Relaxed structures: Ga4Te3Se

The amount of Cd in Ga4Te3Se was varied, by putting it in place of one Ga atom (site 3 of 4) in cells of 32 and 8 atoms. In each cell the atoms and the lattice relaxed.

Ga4Te3Se (P3m1), relaxed in LDA (Quantum ESPRESSO):
{"group": "P3m1", "cell": {"a": 3.951, "c": 16.179}, "sites": [["Ga", "1a", 0, 0, 0.6721], ["Ga", "1a", 0, 0, 0.8202], ["Ga", "1c", "2/3", "1/3", 0.1832], ["Ga", "1c", "2/3", "1/3", 0.3318], ["Se", "1a", 0, 0, 0.3968], ["Te", "1a", 0, 0, 0.1032], ["Te", "1c", "2/3", "1/3", 0.5923], ["Te", "1c", "2/3", "1/3", 0.9005]]}

Cd substituting for Ga (site 3 of 4) in Ga4Te3Se (P3m1), 6.25% Cd, spin-polarized, relaxed in r2SCAN+D3(BJ) (VASP):
{"group": "P3m1", "cell": {"a": 8.055, "c": 16.543}, "sites": [["Cd", "1c", "2/3", "1/3", 0.8163], ["Ga", "1a", 0, 0, 0.1833], ["Ga", "1a", 0, 0, 0.3306], ["Ga", "1c", "2/3", "1/3", 0.6642], ["Ga", "3d", 0.0004, 0.5002, 0.1829], ["Ga", "3d", 0.0005, 0.5002, 0.3302], ["Ga", "3d", 0.1696, 0.3393, 0.6749], ["Ga", "3d", 0.1721, 0.3442, 0.8228], ["Se", "1c", "2/3", "1/3", 0.3921], ["Se", "3d", 0.1666, 0.3332, 0.3928], ["Te", "1a", 0, 0, 0.6027], ["Te", "1a", 0, 0, 0.8906], ["Te", "1c", "2/3", "1/3", 0.1068], ["Te", "3d", 0.0057, 0.5028, 0.593], ["Te", "3d", 0.0079, 0.504, 0.9013], ["Te", "3d", 0.1664, 0.3329, 0.1065]]}

Cd substituting for Ga (site 3 of 4) in Ga4Te3Se (P3m1), 6.25% Cd, spin-polarized, relaxed in PBE+D3(BJ) (VASP):
{"group": "P3m1", "cell": {"a": 8.07, "c": 16.334}, "sites": [["Cd", "1c", "2/3", "1/3", 0.8183], ["Ga", "1a", 0, 0, 0.1811], ["Ga", "1a", 0, 0, 0.3313], ["Ga", "1c", "2/3", "1/3", 0.6639], ["Ga", "3d", 0.0007, 0.5003, 0.1806], ["Ga", "3d", 0.0007, 0.5003, 0.3308], ["Ga", "3d", 0.17, 0.3399, 0.6743], ["Ga", "3d", 0.1724, 0.3448, 0.8251], ["Se", "1c", "2/3", "1/3", 0.3947], ["Se", "3d", 0.1666, 0.3332, 0.3958], ["Te", "1a", 0, 0, 0.6003], ["Te", "1a", 0, 0, 0.895], ["Te", "1c", "2/3", "1/3", 0.1022], ["Te", "3d", 0.0058, 0.5029, 0.5898], ["Te", "3d", 0.0072, 0.5036, 0.9064], ["Te", "3d", 0.1663, 0.3327, 0.1016]]}

Cd substituting for Ga (site 3 of 4) in Ga4Te3Se (P3m1), 25% Cd, relaxed in r2SCAN+D3(BJ) (VASP):
8
Lattice="0 3.4745 2.006 0 -3.4745 2.006 16.7577 0 0" pbc="T T T"
Te 1.819 0 0
Se 6.574 0 0
Ga 11.139 0 0
Cd 13.71 0 0
Ga 3.096 1.158 2.006
Ga 5.532 1.158 2.006
Te 9.857 1.158 2.006
Te 15.304 1.158 2.006

Cd substituting for Ga (site 3 of 4) in Ga4Te3Se (P3m1), 25% Cd, relaxed in PBE+D3(BJ) (VASP):
8
Lattice="0 3.4784 2.0083 0 -3.4784 2.0083 16.4055 0 0" pbc="T T T"
Te 1.657 0 0
Se 6.491 0 0
Ga 10.909 0 0
Cd 13.485 0 0
Ga 2.968 1.159 2.008
Ga 5.424 1.159 2.008
Te 9.593 1.159 2.008
Te 15.094 1.159 2.008

Cd substituting for Ga (site 3 of 4) in Ga4Te3Se (P3m1), 25% Cd, relaxed in LDA (Quantum ESPRESSO):
8
Lattice="0 3.4281 1.9792 0 -3.4281 1.9792 16.0888 0 0" pbc="T T T"
Te 1.614 0 0
Se 6.378 0 0
Ga 10.701 0 0
Cd 13.224 0 0
Ga 2.913 1.143 1.979
Ga 5.327 1.143 1.979
Te 9.402 1.143 1.979
Te 14.797 1.143 1.979
